Relaxed structures: In2GeTe

In In2GeTe, a fraction x of the Te atoms was replaced by S. Every composition used one cell of 8 atoms with 2 of these sites, and the atoms and the lattice relaxed.

In2GeTe (I-42d), relaxed in SOGGA (VASP):
{"group": "I-42d", "cell": {"a": 6.329, "c": 12.716}, "sites": [["Ge", "4a", 0, 0, 0], ["In", "8d", 0.2077, 0.75, 0.125], ["Te", "4b", 0, 0, 0.5]]}

In2GeTe (I-42d), relaxed in LDA (Quantum ESPRESSO):
{"group": "I-42d", "cell": {"a": 6.282, "c": 12.616}, "sites": [["Ge", "4a", 0, 0, 0], ["In", "8d", 0.2076, 0.75, 0.125], ["Te", "4b", 0, 0, 0.5]]}

In2GeTe (I-42d), relaxed in r2SCAN+rVV10 (VASP):
{"group": "I-42d", "cell": {"a": 6.361, "c": 12.758}, "sites": [["Ge", "4a", 0, 0, 0], ["In", "8d", 0.2057, 0.75, 0.125], ["Te", "4b", 0, 0, 0.5]]}

In2GeTe (I-42d), relaxed in HISS+SOC (our DFT code):
{"group": "I-42d", "cell": {"a": 6.351, "c": 12.725}, "sites": [["Ge", "4a", 0, 0, 0], ["In", "8d", 0.2068, 0.75, 0.125], ["Te", "4b", 0, 0, 0.5]]}

In4Ge2TeS (I-4), relaxed in PBEsol (our DFT code):
{"group": "I-4", "cell": {"a": 6.18, "c": 12.486}, "sites": [["Ge", "2a", 0, 0, 0], ["Ge", "2c", 0, 0.5, 0.25], ["In", "8g", 0.2267, 0.768, 0.1318], ["S", "2d", 0, 0.5, 0.75], ["Te", "2b", 0, 0, 0.5]]}

In4Ge2TeS (I-4), relaxed in r2SCAN (our DFT code):
{"group": "I-4", "cell": {"a": 6.21, "c": 12.542}, "sites": [["Ge", "2a", 0, 0, 0], ["Ge", "2c", 0, 0.5, 0.25], ["In", "8g", 0.2245, 0.7675, 0.1316], ["S", "2d", 0, 0.5, 0.75], ["Te", "2b", 0, 0, 0.5]]}

In4Ge2TeS (I-4), relaxed in SOGGA (VASP):
{"group": "I-4", "cell": {"a": 6.151, "c": 12.439}, "sites": [["Ge", "2a", 0, 0, 0], ["Ge", "2c", 0, 0.5, 0.25], ["In", "8g", 0.2268, 0.7683, 0.1319], ["S", "2d", 0, 0.5, 0.75], ["Te", "2b", 0, 0, 0.5]]}

In4Ge2TeS (I-4), relaxed in LDA (Quantum ESPRESSO):
{"group": "I-4", "cell": {"a": 6.107, "c": 12.337}, "sites": [["Ge", "2a", 0, 0, 0], ["Ge", "2c", 0, 0.5, 0.25], ["In", "8g", 0.2266, 0.7682, 0.1319], ["S", "2d", 0, 0.5, 0.75], ["Te", "2b", 0, 0, 0.5]]}

In4Ge2TeS (I-4), relaxed in r2SCAN+rVV10 (VASP):
{"group": "I-4", "cell": {"a": 6.18, "c": 12.485}, "sites": [["Ge", "2a", 0, 0, 0], ["Ge", "2c", 0, 0.5, 0.25], ["In", "8g", 0.2247, 0.7678, 0.1317], ["S", "2d", 0, 0.5, 0.75], ["Te", "2b", 0, 0, 0.5]]}

In4Ge2TeS (I-4), relaxed in HISS+SOC (our DFT code):
{"group": "I-4", "cell": {"a": 6.166, "c": 12.451}, "sites": [["Ge", "2a", 0, 0, 0], ["Ge", "2c", 0, 0.5, 0.25], ["In", "8g", 0.2255, 0.7673, 0.1315], ["S", "2d", 0, 0.5, 0.75], ["Te", "2b", 0, 0, 0.5]]}

In2GeS (I-42d), relaxed in LDA (Quantum ESPRESSO):
{"group": "I-42d", "cell": {"a": 5.921, "c": 12.092}, "sites": [["Ge", "4a", 0, 0, 0], ["In", "8d", 0.2443, 0.75, 0.125], ["S", "4b", 0, 0, 0.5]]}

In2GeS (I-42d), relaxed in r2SCAN+rVV10 (VASP):
{"group": "I-42d", "cell": {"a": 5.98, "c": 12.272}, "sites": [["Ge", "4a", 0, 0, 0], ["In", "8d", 0.2422, 0.75, 0.125], ["S", "4b", 0, 0, 0.5]]}

In2GeS (I-42d), relaxed in HISS+SOC (our DFT code):
{"group": "I-42d", "cell": {"a": 5.969, "c": 12.217}, "sites": [["Ge", "4a", 0, 0, 0], ["In", "8d", 0.2427, 0.75, 0.125], ["S", "4b", 0, 0, 0.5]]}
